Computed properties of TiMoTaC3 (P3m1)

The starting structure is that of TaC (Fm-3m), with 1/3 of the Ta replaced by Mo and 1/3 of the Ta replaced by Ti in one ordered arrangement.

The geometry is from r2SCAN (VASP, 520 eV cutoff) under symmetry constraints. Single-point runs followed with the hybrid HSE06 (VASP). Values from PBEsol (GPAW) and the machine-learned potential MACE-MPA-0 follow a separate relaxation.

Computing times, on virtual CPUs of a shared AMD EPYC server
Method | k-points | One run
r2SCAN (VASP) | 13×13×5 | not given
r2SCAN (GPAW) | 13×13×5 | 2.3 min on 6 CPUs
PBEsol (GPAW) | 13×13×5 | 2.7 min on 2 CPUs
rSCAN (VASP) | 13×13×5 | not given
M11-L (VASP) | 13×13×5 | not given
HSE06 (VASP) | 10×10×4 | not given
HSEsol (VASP) | 10×10×4 | not given
MACE-MPA-0 | n/a | under 1 s on 1 CPU
One run is the wall time to compute the 6-atom cell from scratch, at fixed geometry with those k-points, plus any analysis of its bands, orbitals and charges, which differs between methods. HSE06 (VASP) takes its exact exchange from every second k-point along each axis. HSEsol (VASP) takes its exact exchange from every second k-point along each axis.

A machine-learned potential finds that this structure, once disturbed, distorts and gains at least 8 meV per atom. The formation energy's elemental references include diamond-cubic C. HSE06 tends to make a metal's bands too wide and its moments too large, so a GGA is often nearer to measurement. The density of states is a broadened average over interpolated bands, and can be 20% or more from the value at the Fermi level itself. The k-mesh alone can make changes of about 3% in the density of states, so its trend here is hardly resolved.

Method | Formation energy (eV/atom) | Volume per atom (Å³) | Bulk modulus (GPa) | Density of states at E_F (states/eV per atom)
r2SCAN | −0.600 | 10.57 | n/a | 0.39
HSE06 | n/a | n/a | n/a | 0.26
PBEsol | −0.544 | 10.35 | n/a | 0.39
MACE-MPA-0 | −0.521 | 10.59 | 321 | n/a

It has no band gap in r2SCAN, and the states at the Fermi level are mainly Mo d and Ti d. It has none in HSE06 or HSEsol either.

At 0 K, MACE-MPA-0 finds no imaginary vibration in a supercell of 24 atoms.

The crystal is trigonal (P3m1). Its primitive cell in fractional coordinates:
a, b, c = 3.105, 3.105, 7.593 Å; α, β, γ = 90°, 90°, 120°
C 0 0 0.5021
C 0.6667 0.3333 0.8304
C 0.3333 0.6667 0.1687
Ti 0.3333 0.6667 0.6617
Mo 0.6667 0.3333 0.337
Ta 0 0 0.0002